Tetragonal K2NaZrOF5 from first principles

This crystal was derived from K2NaTiOF5 (I4mm) by replacing Ti by Zr.

Method
HSE06: hybrid DFT (VASP), gave the structure
r2SCAN: meta-GGA DFT (VASP), relaxed for itself
SevenNet-l3i5: machine-learned potential, relaxed for itself
SCAN+rVV10: meta-GGA DFT (VASP), at the HSE06 geometry

Computing times, on virtual CPUs of a shared Intel Xeon server
Method | k-points | One run
HSE06 (VASP) | 3×3×3 | 9.4 min on 8 CPUs
r2SCAN (VASP) | 6×6×6 | 4 min on 4 CPUs
SCAN+rVV10 (VASP) | 6×6×6 | 10 min on 2 CPUs
HSE06+BSE (VASP) | 5×5×5 | 13 min on 16 CPUs
SevenNet-l3i5 | n/a | under 1 s on 1 CPU
One run is the wall time to compute the 10-atom cell from scratch, at fixed geometry with those k-points, plus any analysis of its bands, orbitals and charges, which differs between methods. Semilocal runs correct the energies, forces and stresses of HSE06 (VASP) for a coarse k-mesh, and a single run's time leaves them out. The time of a method with +BSE in its name includes its semilocal bands and screening, but not the run whose gap it borrows.

A machine-learned potential finds that this structure, once disturbed, distorts and gains at least 9 meV per atom. SCAN+rVV10 is the meta-GGA SCAN with nonlocal correlation for dispersion forces. SCAN+rVV10 typically makes a semiconductor's gap 0.8 eV too narrow. The HSE06 k-mesh is coarse, which can put its gap about 0.05 eV off.

Structure
The crystal is tetragonal (I4mm). Its primitive cell in POSCAR format:
K2NaZrOF5
1.0
-3.0415 3.0415 4.38
3.0415 -3.0415 4.38
3.0415 3.0415 -4.38
O F Na K Zr
1 5 1 2 1
Direct
0.9764 0.9764 0
0.5122 0.5122 0
0.9757 0.9757 0.4752
0.9757 0.5005 0
0.5005 0.5005 0.5248
0.5005 0.9757 0
0.2424 0.2424 0
0.512 0.012 0.5
0.012 0.512 0.5
0.7652 0.7652 0

Na has 5 F at 2.26 to 2.36 and 1 O at 2.33 Å; Zr has 5 F at 2.06 to 2.22 and 1 O at 1.85 Å.

Properties
Method | Band gap (eV) | Formation energy (eV/atom) | Volume per atom (Å³) | Harmonic-mean hole mass (m_e)
HSE06 | 6.73 | −3.247 | 16.21 | n/a
r2SCAN | 5.74 | −3.388 | 15.70 | 4.81
SevenNet-l3i5 | n/a | −3.123 | 16.86 | n/a
SCAN+rVV10 | 5.62 | n/a | n/a | n/a

In HSE06 the gap is direct; the valence edge is mainly O p; the conduction edge is mainly K s and F s. Excitons were added by the Bethe-Salpeter equation (HSE06+BSE, in VASP), on PBEsol bands moved rigidly to the gap of HSE06. In tests, such excitons' binding energies lay up to 35% above those of published calculations. The ions are held still. In a polar crystal their screening weakens the real binding, at times severalfold if it is well under 1 eV. The equation's k-mesh and limited bands can put its refractive index 5% off, or 10% near the absorption edge. HSE06's gap is often 1 to 3 eV too narrow in a wide-gap crystal, and about 1 eV in a thin film, which puts the excitons too low by as much, and an index up to 15% too high. In HSE06+BSE, the lowest direct exciton's binding energy is 3.33 eV, the lowest bright exciton's energy is 5.44 eV and the mean refractive index at 589 nm is 1.56. The binding energy counts from the smallest direct gap, and that exciton is dark or weak.

Stability
At 0 K, SevenNet-l3i5 finds it unstable, with imaginary vibration at the zone centre (down to 70i cm⁻¹).